Relaxed structures: PdNi5

Films of PdNi5 with (001) faces were cut to different thicknesses. Each has the bulk's composition, and bare surfaces. Indices refer to the conventional cell of the ordered crystal (P2/m). On the cubic axes of the simpler crystal in which Ni and Pd aren't told apart, (001) is of the type {111}. The in-plane lattice was held at the bulk's, and all atoms relaxed.

The (001) surface of PdNi5 (P2/m), 6.1 Å film, spin-polarized, relaxed in PBEsol (VASP):
6
Lattice="4.3262 0 0 0 2.5393 0 0 0 17.2103" pbc="T T F"
Ni 3.537 1.27 6.532
Ni 1.436 0 6.589
Pd 4.254 0 8.605
Ni 2.091 1.27 8.605
Ni 2.746 0 10.622
Ni 0.645 1.27 10.679

The (001) surface of PdNi5 (P2/m), 12.2 Å film, spin-polarized, relaxed in PBEsol (VASP):
12
Lattice="4.3262 0 0 0 2.5393 0 0 0 23.3173" pbc="T T F"
Ni 3.539 1.27 6.528
Ni 1.438 0 6.587
Pd 4.255 0 8.605
Ni 2.092 1.27 8.607
Ni 2.761 0 10.658
Ni 0.643 1.27 10.708
Ni 3.468 1.27 12.61
Ni 1.35 0 12.659
Pd 4.181 0 14.712
Ni 2.018 1.27 14.71
Ni 2.672 0 16.73
Ni 0.571 1.27 16.789

The (001) surface of PdNi5 (P2/m), 18.3 Å film, spin-polarized, relaxed in PBEsol (VASP):
18
Lattice="4.3262 0 0 0 2.5393 0 0 0 29.4243" pbc="T T F"
Ni 3.536 1.27 6.526
Ni 1.435 0 6.583
Pd 4.255 0 8.602
Ni 2.092 1.27 8.604
Ni 2.76 0 10.654
Ni 0.642 1.27 10.704
Ni 3.467 1.27 12.606
Ni 1.349 0 12.655
Pd 4.182 0 14.712
Ni 2.019 1.27 14.712
Ni 2.689 0 16.769
Ni 0.571 1.27 16.819
Ni 3.396 1.27 18.72
Ni 1.278 0 18.77
Pd 4.11 0 20.823
Ni 1.946 1.27 20.821
Ni 2.603 0 22.841
Ni 0.503 1.27 22.898
